Relaxed structures: ScRuSi

In ScRuSi, a fraction x of the Ru atoms was replaced by Fe. Every composition used one cell of 9 atoms with 3 of these sites, and the atoms and the lattice relaxed.

ScRuSi (P-62m), relaxed in PBEsol (VASP):
{"group": "P-62m", "cell": {"a": 6.855, "c": 3.332}, "sites": [["Ru", "3g", 0, 0.7473, 0.5], ["Sc", "3f", 0, 0.4014, 0], ["Si", "1a", 0, 0, 0], ["Si", "2d", "1/3", "2/3", 0.5]]}

ScRuSi (P-62m), relaxed in LDA (GPAW):
{"group": "P-62m", "cell": {"a": 6.799, "c": 3.304}, "sites": [["Ru", "3g", 0, 0.7466, 0.5], ["Sc", "3f", 0, 0.4015, 0], ["Si", "1a", 0, 0, 0], ["Si", "2d", "1/3", "2/3", 0.5]]}

Sc3FeRu2Si3 (Amm2), spin-polarized, relaxed in LDA (GPAW):
{"group": "Amm2", "cell": {"a": 3.329, "b": 11.696, "c": 6.644}, "sites": [["Fe", "2b", 0.5, 0, 0.7461], ["Ru", "4e", 0.5, 0.1252, 0.1247], ["Sc", "2a", 0, 0, 0.4031], ["Sc", "4d", 0, 0.2024, 0.8028], ["Si", "2a", 0, 0, 0.9844], ["Si", "4e", 0.5, 0.1635, 0.5056]]}

Sc3FeRu2Si3 (Amm2), spin-polarized, relaxed in r2SCAN (VASP):
{"group": "Amm2", "cell": {"a": 3.391, "b": 11.888, "c": 6.777}, "sites": [["Fe", "2b", 0.5, 0, 0.7479], ["Ru", "4e", 0.5, 0.1252, 0.1245], ["Sc", "2a", 0, 0, 0.4036], ["Sc", "4d", 0, 0.2012, 0.8016], ["Si", "2a", 0, 0, 0.9892], ["Si", "4e", 0.5, 0.1645, 0.5035]]}

Sc3Fe2RuSi3 (Amm2), spin-polarized, relaxed in r2SCAN (VASP) (doubtful):
{"group": "Amm2", "cell": {"a": 3.772, "b": 11.241, "c": 6.618}, "sites": [["Fe", "4e", 0.5, 0.1147, 0.8748], ["Ru", "2b", 0.5, 0, 0.2414], ["Sc", "2a", 0, 0, 0.5841], ["Sc", "4d", 0, 0.2077, 0.2106], ["Si", "2a", 0, 0, 0.0043], ["Si", "4e", 0.5, 0.167, 0.4996]]}

ScFeSi (P-62m), spin-polarized, relaxed in LDA (GPAW) (doubtful):
{"group": "P-62m", "cell": {"a": 6.51, "c": 3.351}, "sites": [["Fe", "3g", 0, 0.7527, 0.5], ["Sc", "3f", 0, 0.4037, 0], ["Si", "1a", 0, 0, 0], ["Si", "2d", "1/3", "2/3", 0.5]]}
